Relaxed structures: VSn3S4Se4

A uniaxial stress strained VSn3S4Se4 along [1-100]. Positive strain is tensile. Indices refer to the conventional cell of the ordered crystal (P-3m1). The atoms and the rest of the lattice relaxed, so that the only stress is the imposed one.

VSn3S4Se4 (P-3m1), -1% uniaxial strain along [1-100], spin-polarized, relaxed in PBE+D3(BJ) (GPAW):
{"group": "C2/m", "cell": {"a": 6.27, "b": 3.666, "c": 23.322, "beta": 90.19}, "sites": [["S", "4i", 0.1665, 0.5, 0.8149], ["S", "4i", 0.167, 0.5, 0.0636], ["Se", "4i", 0.1666, 0.5, 0.5615], ["Se", "4i", 0.1668, 0.5, 0.3198], ["Sn", "2a", 0, 0, 0], ["Sn", "4i", 0.0003, 0, 0.249], ["V", "2c", 0, 0, 0.5]]}

VSn3S4Se4 (P-3m1), -2% uniaxial strain along [1-100], spin-polarized, relaxed in PBE+D3(BJ) (GPAW):
{"group": "C2/m", "cell": {"a": 6.206, "b": 3.676, "c": 23.407, "beta": 90.42}, "sites": [["S", "4i", 0.1665, 0.5, 0.815], ["S", "4i", 0.1675, 0.5, 0.0636], ["Se", "4i", 0.1668, 0.5, 0.5615], ["Se", "4i", 0.167, 0.5, 0.3196], ["Sn", "2a", 0, 0, 0], ["Sn", "4i", 0.0005, 0, 0.2488], ["V", "2c", 0, 0, 0.5]]}

VSn3S4Se4 (P-3m1), -3% uniaxial strain along [1-100], spin-polarized, relaxed in PBE+D3(BJ) (GPAW):
{"group": "C2/m", "cell": {"a": 6.143, "b": 3.687, "c": 23.483, "beta": 90.68}, "sites": [["S", "4i", 0.1665, 0.5, 0.8152], ["S", "4i", 0.1679, 0.5, 0.0636], ["Se", "4i", 0.1671, 0.5, 0.5616], ["Se", "4i", 0.1672, 0.5, 0.3194], ["Sn", "2a", 0, 0, 0], ["Sn", "4i", 0.0007, 0, 0.2487], ["V", "2c", 0, 0, 0.5]]}

VSn3S4Se4 (P-3m1), -3% uniaxial strain along [1-100], other dimensions held, spin-polarized, relaxed in PBE+D3(BJ) (GPAW):
{"group": "C2/m", "cell": {"a": 6.143, "b": 3.656, "c": 23.226, "beta": 90.0}, "sites": [["S", "4i", 0.1641, 0.5, 0.1835], ["S", "4i", 0.1657, 0.5, 0.9356], ["Se", "4i", 0.165, 0.5, 0.4376], ["Se", "4i", 0.1656, 0.5, 0.6802], ["Sn", "2a", 0, 0, 0], ["Sn", "4i", 0.0011, 0, 0.7518], ["V", "2c", 0, 0, 0.5]]}
